Relaxed structures: Ba2SrAl2SnO9

Biaxial strain was applied to Ba2SrAl2SnO9 in the (0001) plane. Positive strain is tensile. Indices refer to the conventional cell of the ordered crystal (P-3m1). The atoms and the rest of the lattice relaxed, so that the only stress is the imposed one.

Ba2SrAl2SnO9 (P-3m1), +0.75% biaxial strain in the (0001) plane, relaxed in r2SCAN (VASP):
{"group": "P-3m1", "cell": {"a": 5.64, "c": 6.812}, "sites": [["Al", "2d", "1/3", "2/3", 0.841], ["Ba", "2d", "1/3", "2/3", 0.3286], ["O", "3e", 0, 0.5, 0], ["O", "6i", 0.1705, 0.3411, 0.6807], ["Sn", "1b", 0, 0, 0.5], ["Sr", "1a", 0, 0, 0]]}

Ba2SrAl2SnO9 (P-3m1), +0.75% biaxial strain in the (0001) plane, relaxed in PBEsol (VASP):
{"group": "P-3m1", "cell": {"a": 5.622, "c": 6.789}, "sites": [["Al", "2d", "1/3", "2/3", 0.8421], ["Ba", "2d", "1/3", "2/3", 0.3284], ["O", "3e", 0, 0.5, 0], ["O", "6i", 0.1707, 0.3414, 0.6809], ["Sn", "1b", 0, 0, 0.5], ["Sr", "1a", 0, 0, 0]]}

Ba2SrAl2SnO9 (P-3m1), +1.5% biaxial strain in the (0001) plane, relaxed in r2SCAN (VASP):
{"group": "P-3m1", "cell": {"a": 5.682, "c": 6.781}, "sites": [["Al", "2d", "1/3", "2/3", 0.8408], ["Ba", "2d", "1/3", "2/3", 0.3289], ["O", "3e", 0, 0.5, 0], ["O", "6i", 0.1705, 0.3409, 0.6805], ["Sn", "1b", 0, 0, 0.5], ["Sr", "1a", 0, 0, 0]]}

Ba2SrAl2SnO9 (P-3m1), +1.5% biaxial strain in the (0001) plane, relaxed in PBEsol (VASP):
{"group": "P-3m1", "cell": {"a": 5.664, "c": 6.755}, "sites": [["Al", "2d", "1/3", "2/3", 0.8419], ["Ba", "2d", "1/3", "2/3", 0.3288], ["O", "3e", 0, 0.5, 0], ["O", "6i", 0.1707, 0.3413, 0.6807], ["Sn", "1b", 0, 0, 0.5], ["Sr", "1a", 0, 0, 0]]}

Ba2SrAl2SnO9 (P-3m1), +2.25% biaxial strain in the (0001) plane, relaxed in r2SCAN (VASP):
{"group": "P-3m1", "cell": {"a": 5.724, "c": 6.753}, "sites": [["Al", "2d", "1/3", "2/3", 0.8407], ["Ba", "2d", "1/3", "2/3", 0.3292], ["O", "3e", 0, 0.5, 0], ["O", "6i", 0.1704, 0.3408, 0.6804], ["Sn", "1b", 0, 0, 0.5], ["Sr", "1a", 0, 0, 0]]}

Ba2SrAl2SnO9 (P-3m1), +2.25% biaxial strain in the (0001) plane, relaxed in PBEsol (VASP):
{"group": "P-3m1", "cell": {"a": 5.706, "c": 6.725}, "sites": [["Al", "2d", "1/3", "2/3", 0.8418], ["Ba", "2d", "1/3", "2/3", 0.3292], ["O", "3e", 0, 0.5, 0], ["O", "6i", 0.1706, 0.3412, 0.6806], ["Sn", "1b", 0, 0, 0.5], ["Sr", "1a", 0, 0, 0]]}

Ba2SrAl2SnO9 (P-3m1), +2.25% biaxial strain in the (0001) plane, other dimensions held, relaxed in r2SCAN (VASP):
{"group": "P-3m1", "cell": {"a": 5.724, "c": 6.847}, "sites": [["Al", "2d", "1/3", "2/3", 0.8404], ["Ba", "2d", "1/3", "2/3", 0.3283], ["O", "3e", 0, 0.5, 0], ["O", "6i", 0.1703, 0.3406, 0.6801], ["Sn", "1b", 0, 0, 0.5], ["Sr", "1a", 0, 0, 0]]}

Ba2SrAl2SnO9 (P-3m1), +2.25% biaxial strain in the (0001) plane, other dimensions held, relaxed in PBEsol (VASP):
{"group": "P-3m1", "cell": {"a": 5.706, "c": 6.827}, "sites": [["Al", "2d", "1/3", "2/3", 0.8415], ["Ba", "2d", "1/3", "2/3", 0.3281], ["O", "3e", 0, 0.5, 0], ["O", "6i", 0.1705, 0.341, 0.6804], ["Sn", "1b", 0, 0, 0.5], ["Sr", "1a", 0, 0, 0]]}
